Relaxed structures: Fe3Pt

Films of Fe3Pt with (111) faces were cut to different thicknesses. Each has the bulk's composition, and bare surfaces. The in-plane lattice was held at the bulk's, and all atoms relaxed.

The (111) surface of Fe3Pt (Pm-3m), 4.2 Å film, spin-polarized, relaxed in PBEsol (VASP):
8
Lattice="5.1854 0 0 -2.5927 4.4907 0 0 0 15.1187" pbc="T T F"
Fe 1.321 0.763 6.5
Fe 3.865 0.763 6.5
Pt 0 2.994 6.512
Fe 2.593 2.966 6.5
Pt 0 0 8.607
Fe 2.593 0.028 8.619
Fe 1.321 2.231 8.619
Fe 3.865 2.231 8.619
